Relaxed structures: Ge2C

In Ge2C, every Ge atom was replaced by Si or Sn. Each began in the structure of Ge2C, and the atoms and the lattice relaxed within its symmetry.

Ge2C (I-4m2), relaxed in SG4 (VASP):
{"group": "I-4m2", "cell": {"a": 3.461, "c": 14.877}, "sites": [["C", "4f", 0, 0.5, 0.5713], ["Ge", "2b", 0, 0, 0.5], ["Ge", "2c", 0, 0.5, 0.25], ["Ge", "4e", 0, 0, 0.1446]]}

Si2C (I-4m2), relaxed in SG4 (VASP):
{"group": "I-4m2", "cell": {"a": 3.217, "c": 14.722}, "sites": [["C", "4f", 0, 0.5, 0.5706], ["Si", "2b", 0, 0, 0.5], ["Si", "2c", 0, 0.5, 0.25], ["Si", "4e", 0, 0, 0.1402]]}

Si2C (I-4m2), relaxed in WC (GPAW):
{"group": "I-4m2", "cell": {"a": 3.254, "c": 14.645}, "sites": [["C", "4f", 0, 0.5, 0.571], ["Si", "2b", 0, 0, 0.5], ["Si", "2c", 0, 0.5, 0.25], ["Si", "4e", 0, 0, 0.1416]]}

Sn2C (I-4m2), unstable to distortion according to a learned potential, relaxed in r2SCAN (our DFT code):
{"group": "I-4m2", "cell": {"a": 3.487, "c": 21.62}, "sites": [["C", "4f", 0, 0.5, 0.5595], ["Sn", "2b", 0, 0, 0.5], ["Sn", "2c", 0, 0.5, 0.25], ["Sn", "4e", 0, 0, 0.1204]]}

Sn2C (I-4m2), unstable to distortion according to a learned potential, relaxed in PBEsol (our DFT code):
{"group": "I-4m2", "cell": {"a": 3.468, "c": 21.462}, "sites": [["C", "4f", 0, 0.5, 0.56], ["Sn", "2b", 0, 0, 0.5], ["Sn", "2c", 0, 0.5, 0.25], ["Sn", "4e", 0, 0, 0.1213]]}

Sn2C (I-4m2), unstable to distortion according to a learned potential, relaxed in SG4 (VASP):
{"group": "I-4m2", "cell": {"a": 3.451, "c": 21.445}, "sites": [["C", "4f", 0, 0.5, 0.0601], ["Sn", "2a", 0, 0, 0], ["Sn", "2d", 0, 0.5, 0.75], ["Sn", "4e", 0, 0, 0.3785]]}

Si2C (I-4m2), held on the lattice of Ge2C, relaxed in r2SCAN (our DFT code):
{"group": "I-4m2", "cell": {"a": 3.479, "c": 14.927}, "sites": [["C", "4f", 0, 0.5, 0.5712], ["Si", "2b", 0, 0, 0.5], ["Si", "2c", 0, 0.5, 0.25], ["Si", "4e", 0, 0, 0.1457]]}

Si2C (I-4m2), held on the lattice of Ge2C, relaxed in PBEsol (our DFT code):
{"group": "I-4m2", "cell": {"a": 3.472, "c": 14.921}, "sites": [["C", "4f", 0, 0.5, 0.5709], ["Si", "2b", 0, 0, 0.5], ["Si", "2c", 0, 0.5, 0.25], ["Si", "4e", 0, 0, 0.1448]]}

Si2C (I-4m2), held on the lattice of Ge2C, relaxed in SG4 (VASP):
{"group": "I-4m2", "cell": {"a": 3.46, "c": 14.88}, "sites": [["C", "4f", 0, 0.5, 0.5707], ["Si", "2b", 0, 0, 0.5], ["Si", "2c", 0, 0.5, 0.25], ["Si", "4e", 0, 0, 0.1442]]}
